Computed properties of Ta2WFe (P4/mmm)

Ta2WFe was built from Ta2MoFe (P4/mmm) by replacing Mo by W.

How was it computed?
PBEsol: plane-wave DFT (VASP), gave the structure
HSE06: hybrid DFT (our DFT code), at the PBEsol geometry

Computing times, on virtual CPUs of a shared AMD EPYC server
Method | k-points | One run
PBEsol (VASP) | 11×11×6 | not given
TM (VASP) | 11×11×6 | not given
r2SCAN (our DFT code) | 11×11×6 | 63 s on 2 CPUs
HSE06 (our DFT code) | 10×10×6 | 52 s on 6 CPUs
HSE12s (our DFT code) | 10×10×6 | 73 s on 6 CPUs
RPA@PBEsol (VASP) | n/a | not given
PBEsol+DMFT (w2dynamics) | 12×12×6 | not given
One run is the wall time to compute the 4-atom cell from scratch, at fixed geometry with those k-points, plus any analysis of its bands, orbitals and charges, which differs between methods. The RPA's time for a cell covers about twenty starts of its program, on the primitive cell and several k-meshes, which count as one run. DMFT's k-points and times are for primitive cells, which can have fewer atoms, and one run covers its bands and all the iterations of its loop.

The anisotropy is the energy with the spins across an axis, as a mean over such directions, less that with them along it. Here that axis is the crystal's main axis of symmetry. It is the spin-orbit part alone, with no dipolar or shape energy, for a perfectly ordered crystal at 0 K, from the magnetic force theorem on a finer k-mesh than the one listed (in the first method, 21×21×11). In tests on 17 metals, PBEsol gave the measured sign for 16, but came within a factor of two for only 10. HSE06 tends to make a metal's bands too wide and its moments too large, so a GGA is often nearer to measurement. Bulk Ta2WFe (Ta2WFe) was computed with parallel spins. At its relaxed geometry under PBEsol, the lower of two antiparallel starts ends within 15 meV per magnetic atom, so the true order is left open. The k-mesh alone can make changes of about 3% in the density of states, so its trend here is hardly resolved.

What does the calculation predict?
Formation energy (eV/atom): PBEsol gives −0.109
Spin moment per atom (μB): PBEsol gives 0.17, HSE06 gives 0.28
Volume per atom (Å³): PBEsol gives 15.30
Magnetocrystalline anisotropy (positive for an easy axis), in meV/atom: PBEsol gives 0.239

It has no band gap in PBEsol, and the states at the Fermi level are mainly Fe d, Ta d and W d. It has none in HSE06 or HSE12s either. In our DFT code, PBEsol gives a magnetocrystalline anisotropy (positive for an easy axis) of 0.261 meV/atom. r2SCAN in our DFT code disagrees on the magnetocrystalline anisotropy (positive for an easy axis), giving 0.742 meV/atom. LDA in our DFT code disagrees on the magnetocrystalline anisotropy (positive for an easy axis), giving 0.110 meV/atom. Dynamical mean-field theory (PBEsol+DMFT in w2dynamics; U = 6.6 eV and J = 0.82 eV on Fe d) describes the paramagnet at 600 K. Such results depend on U and J. The paramagnet is a Fermi liquid. It has a mass enhancement of 1.3 and no large unscreened d moment.

What is known of its stability?
At 0 K, PBEsol in our DFT code finds no imaginary vibration at the zone centre. The RPA's numerical error is about 5 meV per atom in a crystal with a clear gap and 15 in one without (40 in a magnetic metal), or at times three times that, so it doesn't resolve smaller differences. Its formation energies count from magnetic elements whose own energies can be 0.1 to 0.2 eV per atom off. In RPA@PBEsol (VASP), at the PBEsol geometry and so with some strain energy, this crystal's formation energy from the elements is −0.099 eV/atom.

Where are the atoms?
The crystal is tetragonal (P4/mmm). Its primitive cell in extended XYZ format, in Å:
4
Lattice="3.1438 0 0 0 3.1438 0 0 0 6.1927" pbc="T T T"
Fe 1.572 1.572 3.096
W 1.572 1.572 0
Ta 0 0 1.605
Ta 0 0 4.588